HfInC2 (P2/m)

This crystal was built from ZrInN2 (P2/m; itself made from ZrN by substitution) by replacing N by C, then replacing Zr by Hf.

Method
We optimised the atoms and lattice with plane-wave PBEsol in GPAW, keeping the symmetry. For comparison we relaxed it with the machine-learned potential PET-OMAD-S.

Computing times, on virtual CPUs of a shared server
Method | k-points | One run
PBEsol (GPAW) | 6×10×4 | 2.5 min on 6 CPUs
MS2 (VASP) | 6×10×4 | not given
PET-OMAD-S | n/a | under 1 s on 1 CPU
One run is the wall time to compute the 12-atom cell from scratch, at fixed geometry with those k-points, plus any analysis of its bands, orbitals and charges, which differs between methods.

The density of states is a broadened average over interpolated bands, and can be 20% or more from the value at the Fermi level itself. The formation energy's elemental references include diamond-cubic C. The k-mesh alone can make changes of about 3% in the density of states, so its trend here is hardly resolved.

Structure
data_HfInC2
_symmetry_space_group_name_H-M 'P2/m'
_symmetry_Int_Tables_number 10
_cell_length_a 5.658
_cell_length_b 3.364
_cell_length_c 8.193
_cell_angle_alpha 90
_cell_angle_beta 91.23
_cell_angle_gamma 90
loop_
_atom_site_label
_atom_site_fract_x
_atom_site_fract_y
_atom_site_fract_z
C1 0 0 0
C2 0.5 0.5 0
C3 0.3524 0 0.3381
C4 0.1848 0.5 0.6733
Hf1 0.6737 0 0.165
Hf2 0.5 0.5 0.5
In1 0.1719 0.5 0.1714
In2 0 0 0.5

Properties
Method | Formation energy (eV/atom) | Volume per atom (Å³) | Bulk modulus (GPa) | Density of states within 0.4 eV of E_F (states/eV per atom)
PBEsol | 0.385 | 12.99 | n/a | 0.43
PET-OMAD-S | 0.356 | 12.93 | 183 | n/a

It has no band gap in PBEsol, and the states at the Fermi level are mainly C p.

Stability
At 0 K, PET-OMAD-S finds no imaginary vibration in a supercell of 24 atoms. In PBEsol it is unstable against its elements.